Computed properties of WHf3Te8 (Imm2)

WHf3Te8 was modelled from WMo3Te8 (Imm2; itself made from MoTe2 by substitution) by replacing Mo by Hf.

How was it computed?
We optimised the atoms and lattice with plane-wave rev-vdW-DF2 in VASP, keeping the symmetry.

Computing times, on virtual CPUs of a shared server
Method | k-points | One run
rev-vdW-DF2 (VASP) | 8×8×8 | 6.4 min on 16 CPUs
One run is the wall time to compute the 12-atom cell from scratch, at fixed geometry with those k-points, plus any analysis of its bands, orbitals and charges, which differs between methods.

The density of states is a broadened average over interpolated bands, and can be 20% or more from the value at the Fermi level itself.

Where are the atoms?
{"space_group": "Imm2 (No. 44)", "abc_angstrom": [3.776, 27.794, 6.579], "angles": [90, 90, 90], "sites": [["Hf", "4d", 0, 0.2495, 0.6656], ["Hf", "2b", 0, 0.5, 0.3156], ["Te", "4d", 0, 0.4377, 0.6787], ["Te", "4d", 0, 0.3175, 0.3355], ["Te", "4d", 0, 0.1826, 0.3323], ["Te", "4d", 0, 0.0676, 0.6577], ["W", "2a", 0, 0, 0.3447]]}

What does the calculation predict?
Method | Formation energy (eV/atom) | Volume per atom (Å³) | Density of states within 0.4 eV of E_F (states/eV per atom)
rev-vdW-DF2 | −0.476 | 28.77 | 0.57

It has no band gap in rev-vdW-DF2, and the states at the Fermi level are mainly W d, Te p and Hf d.